Relaxed structures from a DFT study of Pt on Zr's site in ZrO2 (Pca21)

They can include metastable forms and reference structures, such as a clean host or a free molecule. Learned potentials proposed many of the starting structures, and made any amorphous part.

A periodic cell (O64PtZr31, charge +2, net moment 2 μB), relaxed in DD-RSH-CAM:
96
Lattice="10.5722 0 0 5.2861 -10.1442 0 5.2861 0 -10.1948" pbc="T T T"
Zr 16.036 -8.932 -10.151
Zr 13.408 -6.215 -10.165
Zr 10.75 -3.907 -10.19
Zr 15.995 -3.858 -10.189
Zr 8.163 -1.263 -10.153
Zr 13.37 -1.197 -10.192
Zr 18.564 -6.241 -10.103
Pt 11.087 -8.948 -9.965
O 20.179 -10.002 -9.073
O 14.792 -10.007 -8.89
O 11.991 -5.263 -8.865
O 17.292 -5.198 -8.88
O 14.652 -4.905 -8.898
O 9.339 -4.834 -8.894
O 12.142 -0.091 -8.893
O 6.875 -0.045 -8.926
O 11.335 -2.835 -8.457
O 11.211 -7.882 -8.376
O 16.616 -7.841 -8.427
O 13.896 -7.297 -8.402
O 8.704 -7.248 -8.387
O 6.057 -2.789 -8.45
O 8.687 -2.184 -8.38
O 13.971 -2.194 -8.391
Zr 18.35 -8.877 -7.605
Zr 15.682 -6.23 -7.59
Zr 7.737 -3.828 -7.613
Zr 13.048 -3.843 -7.602
Zr 5.131 -1.193 -7.639
Zr 10.491 -1.206 -7.601
Zr 13.21 -8.956 -7.507
Zr 10.322 -6.062 -7.538
O 9.131 -9.959 -6.422
O 6.496 -0.121 -6.398
O 14.45 -10.002 -6.345
O 6.43 -5.191 -6.342
O 11.724 -5.164 -6.304
O 9.067 -4.89 -6.338
O 14.362 -4.913 -6.34
O 11.777 -0.12 -6.338
O 7.182 -7.884 -5.868
O 12.475 -7.896 -5.865
O 9.825 -7.278 -5.87
O 15.087 -7.324 -5.885
O 7.161 -2.815 -5.876
O 12.46 -2.789 -5.884
O 4.537 -2.198 -5.874
O 9.838 -2.224 -5.875
Zr 10.726 -8.942 -5.093
Zr 16.026 -8.945 -5.056
Zr 5.425 -3.832 -5.069
Zr 8.092 -1.2 -5.077
Zr 13.375 -1.162 -5.089
Zr 8.081 -6.264 -5.039
Zr 13.36 -6.25 -5.041
Zr 10.731 -3.814 -4.997
O 14.662 -9.98 -3.85
O 9.37 -9.967 -3.834
O 6.73 -5.221 -3.793
O 12.053 -5.215 -3.768
O 9.393 -4.936 -3.8
O 14.682 -4.905 -3.807
O 6.718 -0.173 -3.832
O 12.027 -0.162 -3.776
O 8.684 -2.276 -3.386
O 6.049 -7.892 -3.333
O 11.3 -7.901 -3.345
O 8.648 -7.299 -3.283
O 13.994 -7.304 -3.285
O 6.027 -2.844 -3.308
O 11.321 -2.844 -3.272
O 3.382 -2.241 -3.346
Zr 13.024 -8.971 -2.561
Zr 5.161 -6.234 -2.617
Zr 5.099 -1.184 -2.551
Zr 7.749 -8.963 -2.528
Zr 10.415 -6.267 -2.522
Zr 7.778 -3.864 -2.531
Zr 13.065 -3.87 -2.505
Zr 10.347 -1.157 -2.509
O 8.882 -0.044 -1.433
O 9.021 -10.06 -1.275
O 9.109 -4.912 -1.258
O 6.349 -0.125 -1.255
O 6.462 -5.302 -1.234
O 11.736 -5.212 -1.229
O 3.834 -5.094 -1.243
O 0.997 -0.018 -1.24
O 12.557 -7.898 -0.772
O 9.842 -7.3 -0.757
O 7.182 -2.87 -0.777
O 1.908 -2.835 -0.763
O 4.527 -2.307 -0.801
O 9.816 -2.263 -0.791
O 7.255 -7.958 -0.666
O 4.704 -7.589 -0.692

A periodic cell (O64PtZr31, charge +1, net moment 1 μB), relaxed in DD-RSH-CAM:
96
Lattice="10.5722 0 0 5.2861 -10.1442 0 5.2861 0 -10.1948" pbc="T T T"
Zr 16.023 -8.927 -10.154
Zr 10.748 -3.902 -10.171
Zr 16.004 -3.852 -10.181
Zr 8.14 -1.25 -10.161
Zr 13.408 -6.215 -10.144
Zr 18.575 -6.249 -10.101
Pt 11.059 -8.927 -9.951
O 20.12 -9.958 -9.036
O 14.751 -9.996 -8.91
O 12.037 -5.22 -8.879
O 17.313 -5.191 -8.884
O 9.388 -4.884 -8.893
O 14.681 -4.894 -8.895
O 6.832 -0.077 -8.925
O 12.112 -0.101 -8.903
O 16.623 -7.858 -8.428
O 13.966 -7.275 -8.387
O 8.664 -7.238 -8.379
O 6.058 -2.788 -8.441
O 11.338 -2.816 -8.45
O 8.688 -2.202 -8.404
O 13.974 -2.188 -8.397
O 11.268 -7.914 -8.26
Zr 5.133 -1.169 -7.651
Zr 13.127 -8.901 -7.557
Zr 18.373 -8.898 -7.629
Zr 10.387 -6.199 -7.568
Zr 15.702 -6.239 -7.595
Zr 7.77 -3.848 -7.603
Zr 13.057 -3.842 -7.605
Zr 10.463 -1.183 -7.619
O 9.123 -9.968 -6.404
O 14.427 -9.976 -6.371
O 6.494 -0.14 -6.384
O 11.77 -0.132 -6.352
O 6.451 -5.193 -6.344
O 11.739 -5.188 -6.323
O 9.086 -4.908 -6.339
O 14.378 -4.904 -6.345
O 7.193 -7.897 -5.873
O 15.117 -7.293 -5.854
O 7.179 -2.824 -5.871
O 12.465 -2.807 -5.874
O 4.545 -2.199 -5.878
O 9.835 -2.222 -5.889
O 12.498 -7.906 -5.824
O 9.827 -7.276 -5.822
Zr 10.728 -8.95 -5.097
Zr 16.026 -8.946 -5.076
Zr 8.086 -6.27 -5.052
Zr 5.434 -3.832 -5.081
Zr 8.093 -1.179 -5.097
Zr 13.375 -1.169 -5.089
Zr 13.373 -6.242 -5.049
Zr 10.725 -3.836 -5.03
O 14.665 -9.978 -3.861
O 9.374 -9.974 -3.831
O 6.732 -5.22 -3.795
O 12.049 -5.219 -3.781
O 9.392 -4.932 -3.801
O 14.683 -4.901 -3.811
O 6.72 -0.172 -3.831
O 12.028 -0.159 -3.792
O 8.671 -2.269 -3.388
O 6.036 -7.894 -3.329
O 11.285 -7.909 -3.328
O 8.632 -7.292 -3.263
O 13.984 -7.294 -3.267
O 6.016 -2.844 -3.309
O 11.31 -2.847 -3.289
O 3.372 -2.24 -3.343
Zr 13.015 -8.967 -2.561
Zr 5.161 -6.227 -2.612
Zr 7.732 -8.963 -2.521
Zr 10.405 -6.268 -2.526
Zr 7.774 -3.86 -2.537
Zr 13.052 -3.875 -2.515
Zr 5.096 -1.188 -2.547
Zr 10.349 -1.16 -2.517
O 8.871 -0.05 -1.44
O 9.016 -10.055 -1.278
O 9.098 -4.91 -1.253
O 6.338 -0.119 -1.256
O 0.994 -0.019 -1.267
O 6.453 -5.292 -1.232
O 11.729 -5.212 -1.236
O 3.823 -5.082 -1.247
O 12.549 -7.903 -0.768
O 9.842 -7.294 -0.757
O 7.181 -2.858 -0.786
O 1.906 -2.83 -0.778
O 4.525 -2.299 -0.796
O 9.818 -2.257 -0.783
O 4.704 -7.563 -0.666
O 7.265 -7.961 -0.634
Zr 8.077 -1.195 -0.001

A periodic cell (O64PtZr31, charge -1, net moment 1 μB), relaxed in DD-RSH-CAM:
96
Lattice="10.5722 0 0 5.2861 -10.1442 0 5.2861 0 -10.1948" pbc="T T T"
Zr 16.01 -8.955 -10.193
Zr 18.675 -6.299 -10.153
Zr 13.372 -6.248 -10.172
Zr 10.724 -3.883 -10.184
Zr 16.034 -3.892 -10.182
Pt 10.877 -8.796 -9.951
O 19.971 -9.889 -8.992
O 6.714 -0.066 -8.966
O 14.666 -9.987 -8.931
O 12.018 -5.236 -8.89
O 17.307 -5.225 -8.895
O 9.37 -4.866 -8.901
O 14.662 -4.898 -8.899
O 12.035 -0.144 -8.942
O 16.581 -7.911 -8.405
O 13.931 -7.281 -8.399
O 6.016 -2.816 -8.411
O 11.308 -2.843 -8.424
O 8.632 -2.188 -8.395
O 13.948 -2.171 -8.391
O 8.637 -7.227 -8.332
O 11.299 -7.912 -7.973
Zr 18.346 -8.935 -7.67
Zr 10.407 -1.186 -7.658
Zr 5.122 -1.136 -7.685
Zr 13.077 -8.929 -7.592
Zr 10.372 -6.196 -7.563
Zr 15.701 -6.25 -7.621
Zr 7.756 -3.859 -7.632
Zr 13.054 -3.86 -7.622
O 9.137 -9.963 -6.406
O 14.425 -9.99 -6.38
O 6.449 -5.217 -6.351
O 14.387 -4.906 -6.351
O 6.502 -0.183 -6.381
O 11.772 -0.151 -6.412
O 11.754 -5.201 -6.329
O 9.087 -4.907 -6.34
O 7.217 -7.923 -5.862
O 15.144 -7.289 -5.864
O 12.489 -2.833 -5.864
O 4.572 -2.208 -5.88
O 9.858 -2.226 -5.885
O 7.205 -2.861 -5.846
O 12.568 -7.976 -5.709
O 9.855 -7.241 -5.738
Zr 16.036 -8.966 -5.112
Zr 10.762 -8.939 -5.107
Zr 5.444 -3.867 -5.073
Zr 8.107 -1.202 -5.094
Zr 13.405 -1.18 -5.118
Zr 8.083 -6.279 -5.043
Zr 13.406 -6.259 -5.039
Zr 10.735 -3.857 -5.04
O 14.692 -9.993 -3.861
O 12.043 -0.135 -3.896
O 9.394 -9.994 -3.843
O 6.761 -5.224 -3.794
O 12.057 -5.228 -3.796
O 9.409 -4.935 -3.797
O 14.707 -4.941 -3.792
O 6.747 -0.178 -3.825
O 8.679 -2.278 -3.373
O 6.016 -7.938 -3.316
O 11.278 -7.945 -3.282
O 13.957 -7.297 -3.26
O 11.319 -2.861 -3.289
O 6.021 -2.847 -3.308
O 3.38 -2.237 -3.337
O 8.625 -7.29 -3.24
Zr 5.128 -1.182 -2.558
Zr 7.734 -9.005 -2.532
Zr 13.051 -8.979 -2.544
Zr 5.135 -6.32 -2.48
Zr 10.402 -6.29 -2.523
Zr 7.776 -3.878 -2.537
Zr 13.066 -3.887 -2.513
Zr 10.415 -1.173 -2.513
O 1.362 -0.368 -1.403
O 8.973 -0.031 -1.427
O 9.144 -9.961 -1.278
O 11.749 -5.257 -1.258
O 3.83 -4.963 -1.252
O 9.104 -4.917 -1.254
O 6.42 -0.157 -1.275
O 6.472 -5.234 -1.244
O 7.191 -2.85 -0.773
O 9.855 -2.256 -0.756
O 4.534 -2.237 -0.788
O 7.154 -7.941 -0.709
O 12.484 -7.944 -0.746
O 4.563 -7.318 -0.676
O 9.821 -7.283 -0.731
O 1.95 -2.927 -0.714
Zr 2.798 -1.181 -0.038
Zr 8.087 -1.184 -0.02

A periodic cell (O64PtZr31, charge -3, net moment 1 μB), relaxed in DD-RSH-CAM:
96
Lattice="10.5722 0 0 5.2861 -10.1442 0 5.2861 0 -10.1948" pbc="T T T"
Zr 15.977 -8.966 -10.176
Zr 13.346 -6.276 -10.187
Zr 18.708 -6.292 -10.178
Zr 10.724 -3.883 -10.181
Zr 16.031 -3.914 -10.16
Zr 8.033 -1.159 -10.188
Zr 13.376 -1.191 -10.159
Pt 10.59 -7.852 -9.811
O 14.639 -10.012 -8.91
O 17.322 -5.279 -8.92
O 12.047 -5.204 -8.89
O 14.691 -4.962 -8.919
O 9.356 -4.89 -8.907
O 11.942 -0.22 -8.921
O 19.783 -10.077 -8.838
O 6.79 -0.291 -8.786
O 16.558 -7.981 -8.373
O 13.9 -7.334 -8.433
O 6.012 -2.894 -8.382
O 11.308 -2.864 -8.4
O 8.681 -2.261 -8.381
O 13.98 -2.311 -8.423
O 8.612 -7.293 -8.337
O 11.292 -8.003 -7.919
Zr 18.335 -9.041 -7.666
Zr 15.704 -6.298 -7.651
Zr 5.135 -1.126 -7.689
Zr 13.047 -9.021 -7.613
Zr 10.39 -6.23 -7.57
Zr 7.758 -3.89 -7.641
Zr 13.069 -3.878 -7.621
Zr 10.387 -1.22 -7.647
O 14.42 -10.017 -6.353
O 6.453 -5.235 -6.379
O 9.096 -4.934 -6.352
O 14.41 -4.92 -6.39
O 11.782 -0.184 -6.392
O 9.148 -9.968 -6.327
O 11.755 -5.223 -6.336
O 6.484 -0.207 -6.282
O 7.234 -7.94 -5.88
O 15.15 -7.301 -5.908
O 4.572 -2.227 -5.876
O 7.233 -2.861 -5.844
O 12.512 -2.852 -5.831
O 9.874 -2.235 -5.845
O 12.557 -7.98 -5.745
O 9.881 -7.249 -5.735
Zr 16.051 -8.965 -5.114
Zr 10.8 -8.941 -5.052
Zr 8.103 -6.312 -5.058
Zr 13.378 -6.262 -5.121
Zr 5.478 -3.853 -5.113
Zr 13.427 -1.189 -5.07
Zr 10.748 -3.862 -5.033
Zr 8.11 -1.187 -5.035
O 12.077 -0.112 -3.88
O 9.459 -10.02 -3.802
O 14.762 -9.991 -3.82
O 6.788 -5.191 -3.836
O 12.067 -5.213 -3.805
O 9.421 -4.93 -3.8
O 14.701 -4.89 -3.842
O 6.841 -0.118 -3.75
O 13.954 -7.289 -3.473
O 6.068 -7.871 -3.417
O 8.684 -7.313 -3.294
O 11.326 -2.85 -3.274
O 6.036 -2.816 -3.331
O 8.696 -2.281 -3.347
O 3.387 -2.226 -3.297
O 11.333 -7.923 -3.235
Zr 5.111 -6.268 -2.616
Zr 7.733 -8.979 -2.493
Zr 10.408 -6.287 -2.523
Zr 7.784 -3.877 -2.537
Zr 13.064 -3.868 -2.51
Zr 5.168 -1.168 -2.504
Zr 13.164 -8.867 -2.432
Zr 10.433 -1.158 -2.447
O 1.374 -0.359 -1.374
O 8.968 -0.075 -1.383
O 14.792 -7.492 -1.258
O 11.772 -5.264 -1.266
O 6.434 -5.232 -1.283
O 3.856 -4.931 -1.261
O 9.095 -4.923 -1.267
O 9.148 -9.951 -1.247
O 6.431 -0.139 -1.232
O 7.229 -7.858 -0.865
O 7.178 -2.864 -0.776
O 4.551 -2.227 -0.759
O 12.432 -7.94 -0.664
O 9.844 -7.273 -0.738
O 1.952 -2.935 -0.695
O 9.863 -2.282 -0.736

A periodic cell (O64PtZr31, charge +2, atomic moments summing to 1.8 μB), relaxed in HSE06:
96
Lattice="10.5722 0 0 5.2861 -10.1442 0 5.2861 0 -10.1948" pbc="T T T"
Zr 16.022 -8.936 -10.17
Zr 10.751 -3.926 -10.19
Zr 8.165 -1.262 -10.168
Zr 13.437 -6.171 -10.144
Zr 18.557 -6.24 -10.114
Pt 11.044 -8.917 -9.977
O 20.116 -9.918 -9.075
O 14.727 -9.971 -8.905
O 12.007 -5.24 -8.88
O 17.282 -5.202 -8.889
O 9.354 -4.86 -8.9
O 14.649 -4.859 -8.902
O 6.812 -0.071 -8.946
O 12.096 -0.109 -8.901
O 16.611 -7.869 -8.409
O 8.659 -7.22 -8.372
O 13.955 -7.243 -8.367
O 6.051 -2.797 -8.425
O 11.323 -2.833 -8.444
O 8.676 -2.17 -8.379
O 13.957 -2.143 -8.377
O 11.262 -7.947 -8.265
Zr 5.129 -1.171 -7.654
Zr 13.155 -8.906 -7.56
Zr 18.355 -8.89 -7.625
Zr 10.386 -6.177 -7.582
Zr 15.702 -6.225 -7.602
Zr 7.769 -3.848 -7.615
Zr 13.05 -3.833 -7.617
Zr 10.472 -1.176 -7.625
O 14.463 -9.951 -6.365
O 9.151 -9.944 -6.421
O 6.489 -5.214 -6.35
O 9.127 -4.881 -6.351
O 14.411 -4.873 -6.353
O 6.529 -0.159 -6.401
O 11.771 -5.203 -6.331
O 11.795 -0.143 -6.347
O 12.475 -2.823 -5.858
O 4.562 -2.17 -5.863
O 9.851 -2.197 -5.868
O 7.202 -7.916 -5.837
O 12.501 -7.917 -5.826
O 9.839 -7.259 -5.822
O 15.132 -7.265 -5.827
O 7.193 -2.846 -5.849
Zr 10.735 -8.953 -5.114
Zr 16.021 -8.947 -5.075
Zr 8.093 -6.252 -5.074
Zr 13.371 -6.228 -5.069
Zr 5.437 -3.839 -5.098
Zr 8.096 -1.173 -5.113
Zr 13.374 -1.163 -5.106
Zr 10.728 -3.842 -5.043
O 14.636 -9.96 -3.861
O 9.34 -9.946 -3.84
O 6.698 -5.243 -3.808
O 12.019 -5.241 -3.787
O 9.362 -4.916 -3.809
O 14.648 -4.871 -3.818
O 6.694 -0.195 -3.837
O 12 -0.188 -3.784
O 8.664 -2.253 -3.368
O 6.023 -7.928 -3.264
O 11.269 -7.93 -3.317
O 8.617 -7.272 -3.253
O 13.973 -7.275 -3.262
O 6.005 -2.873 -3.287
O 11.298 -2.872 -3.264
O 3.361 -2.216 -3.326
Zr 7.761 -8.979 -2.567
Zr 13.018 -8.968 -2.572
Zr 5.145 -6.218 -2.637
Zr 7.774 -3.875 -2.56
Zr 5.099 -1.188 -2.57
Zr 10.405 -6.263 -2.542
Zr 13.048 -3.882 -2.532
Zr 10.332 -1.167 -2.533
O 8.889 -0.034 -1.438
O 9.04 -10.027 -1.273
O 9.136 -4.878 -1.262
O 6.362 -0.156 -1.252
O 6.492 -5.371 -1.23
O 11.755 -5.233 -1.241
O 3.861 -5.09 -1.247
O 1.017 -0.02 -1.249
O 12.534 -7.918 -0.755
O 7.193 -2.907 -0.77
O 1.918 -2.847 -0.763
O 4.539 -2.287 -0.783
O 9.828 -2.227 -0.76
O 9.825 -7.281 -0.743
O 7.278 -8.019 -0.57
O 4.67 -7.655 -0.607
Zr 10.723 -3.849 -0.006
Zr 8.058 -1.2 -0.025

A periodic cell (O64PtZr31, charge +1, atomic moments summing to 0.9 μB), relaxed in HSE06:
96
Lattice="10.5722 0 0 5.2861 -10.1442 0 5.2861 0 -10.1948" pbc="T T T"
Zr 16.013 -8.937 -10.175
Zr 13.411 -6.203 -10.163
Zr 10.747 -3.906 -10.191
Zr 8.135 -1.236 -10.17
Zr 18.592 -6.262 -10.127
Pt 11.019 -8.899 -9.966
O 20.07 -9.928 -9.035
O 14.71 -9.969 -8.911
O 12.008 -5.242 -8.887
O 17.295 -5.217 -8.897
O 9.361 -4.859 -8.898
O 14.654 -4.869 -8.898
O 6.787 -0.091 -8.929
O 12.071 -0.127 -8.907
O 16.608 -7.886 -8.408
O 13.949 -7.251 -8.371
O 8.655 -7.22 -8.365
O 6.044 -2.811 -8.42
O 11.319 -2.841 -8.427
O 8.667 -2.174 -8.384
O 13.954 -2.156 -8.369
O 11.255 -7.934 -8.243
Zr 5.128 -1.165 -7.66
Zr 13.134 -8.916 -7.577
Zr 18.368 -8.91 -7.649
Zr 10.387 -6.18 -7.584
Zr 15.704 -6.235 -7.613
Zr 7.767 -3.857 -7.621
Zr 13.054 -3.848 -7.62
Zr 10.459 -1.174 -7.635
O 14.457 -9.958 -6.373
O 9.152 -9.947 -6.408
O 6.484 -5.219 -6.354
O 6.522 -0.164 -6.391
O 11.801 -0.155 -6.356
O 11.773 -5.208 -6.332
O 9.12 -4.882 -6.346
O 14.412 -4.881 -6.348
O 7.214 -7.922 -5.855
O 4.564 -2.178 -5.853
O 9.855 -2.198 -5.87
O 12.509 -7.927 -5.814
O 9.848 -7.255 -5.807
O 15.133 -7.271 -5.837
O 7.198 -2.851 -5.849
O 12.484 -2.834 -5.849
Zr 10.735 -8.955 -5.107
Zr 16.033 -8.951 -5.092
Zr 8.089 -6.261 -5.071
Zr 13.382 -6.24 -5.063
Zr 5.44 -3.846 -5.09
Zr 8.099 -1.176 -5.109
Zr 13.38 -1.164 -5.1
Zr 10.73 -3.844 -5.044
O 14.646 -9.957 -3.864
O 9.348 -9.952 -3.833
O 6.71 -5.24 -3.807
O 12.025 -5.241 -3.792
O 9.369 -4.914 -3.808
O 14.661 -4.887 -3.807
O 6.702 -0.193 -3.833
O 12.005 -0.185 -3.786
O 8.663 -2.248 -3.367
O 6.026 -7.919 -3.315
O 11.272 -7.931 -3.311
O 8.621 -7.269 -3.251
O 13.969 -7.275 -3.25
O 6.005 -2.868 -3.288
O 11.299 -2.873 -3.266
O 3.363 -2.221 -3.321
Zr 13.024 -8.97 -2.569
Zr 5.16 -6.242 -2.602
Zr 7.773 -3.871 -2.553
Zr 5.099 -1.184 -2.562
Zr 7.738 -8.959 -2.536
Zr 10.407 -6.261 -2.541
Zr 13.054 -3.887 -2.528
Zr 10.346 -1.161 -2.528
O 8.895 -0.035 -1.436
O 9.043 -10.027 -1.276
O 9.131 -4.886 -1.261
O 6.365 -0.146 -1.257
O 1.012 -0.022 -1.253
O 6.489 -5.3 -1.247
O 11.762 -5.235 -1.246
O 3.856 -5.057 -1.244
O 7.193 -2.882 -0.767
O 1.915 -2.845 -0.763
O 4.536 -2.271 -0.774
O 9.834 -2.233 -0.754
O 12.533 -7.929 -0.748
O 4.696 -7.543 -0.665
O 9.844 -7.275 -0.744
O 7.27 -7.966 -0.629
Zr 10.723 -3.864 -0.003
Zr 8.066 -1.192 -0.017

A periodic cell (O64PtZr31), relaxed in HSE06:
96
Lattice="10.5722 0 0 5.2861 -10.1442 0 5.2861 0 -10.1948" pbc="T T T"
Zr 16.01 -8.944 -10.185
Zr 18.7 -6.321 -10.165
Zr 13.398 -6.21 -10.174
Zr 8.113 -1.22 -10.19
Pt 11.012 -8.887 -9.964
O 20.057 -9.922 -9.034
O 14.682 -9.969 -8.919
O 12.01 -5.242 -8.893
O 17.308 -5.249 -8.915
O 9.37 -4.862 -8.894
O 14.655 -4.875 -8.908
O 6.762 -0.11 -8.933
O 12.053 -0.147 -8.916
O 16.584 -7.925 -8.385
O 13.935 -7.254 -8.375
O 6.03 -2.839 -8.416
O 11.314 -2.848 -8.416
O 8.647 -2.182 -8.393
O 13.945 -2.159 -8.357
O 8.639 -7.229 -8.339
O 11.242 -7.931 -8.234
Zr 18.363 -8.931 -7.656
Zr 5.127 -1.172 -7.669
Zr 13.11 -8.92 -7.592
Zr 10.386 -6.19 -7.594
Zr 15.71 -6.245 -7.634
Zr 7.76 -3.881 -7.64
Zr 13.054 -3.86 -7.622
Zr 10.436 -1.182 -7.65
O 9.15 -9.96 -6.41
O 14.442 -9.967 -6.382
O 6.484 -5.243 -6.359
O 14.42 -4.889 -6.352
O 6.515 -0.175 -6.389
O 11.794 -0.173 -6.37
O 11.774 -5.218 -6.345
O 9.116 -4.89 -6.347
O 15.139 -7.286 -5.851
O 7.197 -2.869 -5.851
O 9.855 -2.207 -5.876
O 7.221 -7.947 -5.844
O 12.513 -7.94 -5.812
O 9.855 -7.255 -5.791
O 12.49 -2.854 -5.84
O 4.571 -2.193 -5.845
Zr 10.736 -8.959 -5.108
Zr 16.03 -8.966 -5.103
Zr 8.084 -6.269 -5.069
Zr 13.396 -6.251 -5.067
Zr 5.443 -3.88 -5.078
Zr 10.727 -3.859 -5.054
Zr 8.094 -1.195 -5.11
Zr 13.386 -1.179 -5.107
O 14.648 -9.971 -3.866
O 9.348 -9.961 -3.838
O 12.019 -5.254 -3.81
O 6.722 -5.249 -3.807
O 9.373 -4.924 -3.81
O 14.663 -4.917 -3.795
O 6.706 -0.199 -3.831
O 12.005 -0.2 -3.807
O 8.66 -2.258 -3.368
O 11.263 -7.951 -3.299
O 6.014 -7.939 -3.319
O 13.94 -7.289 -3.271
O 6.003 -2.872 -3.286
O 11.29 -2.884 -3.274
O 3.36 -2.224 -3.314
O 8.613 -7.277 -3.24
Zr 13.028 -8.98 -2.554
Zr 7.767 -3.891 -2.555
Zr 5.099 -1.189 -2.562
Zr 7.722 -8.974 -2.543
Zr 5.132 -6.317 -2.502
Zr 10.411 -6.273 -2.542
Zr 13.056 -3.904 -2.543
Zr 10.356 -1.171 -2.527
O 8.903 -0.051 -1.438
O 9.054 -10.011 -1.282
O 6.513 -5.27 -1.255
O 11.785 -5.256 -1.27
O 9.145 -4.892 -1.266
O 6.371 -0.163 -1.262
O 1.039 -0.05 -1.271
O 3.86 -4.971 -1.246
O 7.198 -2.877 -0.763
O 1.919 -2.849 -0.769
O 4.545 -2.244 -0.757
O 12.499 -7.954 -0.74
O 4.648 -7.384 -0.678
O 9.841 -7.273 -0.734
O 9.844 -2.248 -0.745
O 7.246 -7.958 -0.648
Zr 5.459 -3.902 -0.003
Zr 10.749 -3.893 -0.014
Zr 8.078 -1.197 -0.015

A periodic cell (O64PtZr31, charge -1, atomic moments summing to 0.9 μB), relaxed in HSE06:
96
Lattice="10.5722 0 0 5.2861 -10.1442 0 5.2861 0 -10.1948" pbc="T T T"
Zr 18.675 -6.287 -10.172
Zr 13.375 -6.243 -10.191
Pt 10.868 -8.791 -9.946
O 19.942 -9.871 -8.995
O 6.688 -0.093 -8.968
O 14.643 -9.966 -8.938
O 11.986 -5.267 -8.897
O 17.278 -5.25 -8.902
O 14.631 -4.876 -8.908
O 9.342 -4.846 -8.909
O 12.008 -0.168 -8.945
O 16.567 -7.936 -8.382
O 13.914 -7.261 -8.379
O 11.295 -2.869 -8.404
O 6.002 -2.843 -8.388
O 8.619 -2.165 -8.368
O 13.931 -2.148 -8.368
O 8.627 -7.211 -8.319
O 11.275 -7.952 -7.938
Zr 18.343 -8.942 -7.681
Zr 10.409 -1.182 -7.672
Zr 5.12 -1.136 -7.696
Zr 13.082 -8.945 -7.609
Zr 10.372 -6.194 -7.58
Zr 15.695 -6.245 -7.638
Zr 7.753 -3.868 -7.646
Zr 13.05 -3.868 -7.638
O 14.457 -9.968 -6.388
O 9.164 -9.942 -6.41
O 6.48 -5.242 -6.358
O 14.418 -4.883 -6.359
O 6.533 -0.212 -6.389
O 11.802 -0.175 -6.415
O 11.786 -5.228 -6.339
O 9.121 -4.883 -6.348
O 4.585 -2.186 -5.856
O 9.874 -2.203 -5.863
O 7.232 -7.946 -5.842
O 15.157 -7.265 -5.844
O 7.22 -2.886 -5.823
O 12.502 -2.859 -5.842
O 12.586 -8.002 -5.691
O 9.87 -7.215 -5.714
Zr 16.038 -8.97 -5.126
Zr 10.764 -8.945 -5.127
Zr 8.082 -6.27 -5.059
Zr 13.404 -6.253 -5.058
Zr 5.448 -3.874 -5.087
Zr 10.74 -3.865 -5.056
Zr 8.112 -1.196 -5.108
Zr 13.403 -1.174 -5.13
O 9.361 -9.965 -3.851
O 14.66 -9.966 -3.866
O 12.006 -0.163 -3.893
O 12.025 -5.25 -3.803
O 6.727 -5.247 -3.8
O 9.376 -4.91 -3.805
O 14.675 -4.916 -3.801
O 6.718 -0.2 -3.834
O 6.002 -7.959 -3.303
O 11.263 -7.968 -3.264
O 6.007 -2.869 -3.286
O 11.302 -2.883 -3.266
O 3.366 -2.214 -3.317
O 8.669 -2.248 -3.346
O 8.608 -7.267 -3.22
O 13.941 -7.271 -3.243
Zr 13.052 -8.982 -2.563
Zr 7.774 -3.882 -2.551
Zr 5.122 -1.174 -2.574
Zr 7.729 -9.01 -2.544
Zr 5.136 -6.309 -2.502
Zr 10.399 -6.284 -2.543
Zr 13.062 -3.892 -2.528
Zr 10.413 -1.159 -2.524
O 14.291 -10.139 -1.418
O 1.385 -0.382 -1.403
O 9.172 -9.94 -1.285
O 6.502 -5.252 -1.254
O 11.777 -5.28 -1.266
O 3.86 -4.939 -1.26
O 9.135 -4.893 -1.263
O 6.45 -0.181 -1.282
O 4.551 -2.216 -0.766
O 7.171 -7.957 -0.698
O 12.5 -7.964 -0.726
O 4.578 -7.287 -0.662
O 9.836 -7.262 -0.713
O 1.965 -2.949 -0.691
O 7.206 -2.872 -0.75
O 9.869 -2.229 -0.732
Zr 10.731 -8.961 -0.015
Zr 5.443 -3.892 -0.005
Zr 10.749 -3.898 -0.003
Zr 2.805 -1.176 -0.048
Zr 8.092 -1.175 -0.034
